Relaxed structures: Al2O3

The crystal structure of Al2O3 was changed from C2/m to R-3 or R3m. The composition was held, and the atoms and the lattice relaxed within each structure's symmetry.

Al2O3 (R3m), relaxed in PBE (Quantum ESPRESSO):
{"group": "R3m", "cell": {"a": 3.03, "c": 17.464}, "sites": [["Al", "3a", 0, 0, 0.1929], ["Al", "3a", 0, 0, 0.6932], ["O", "3a", 0, 0, 0.0282], ["O", "3a", 0, 0, 0.5821], ["O", "3a", 0, 0, 0.8065]]}
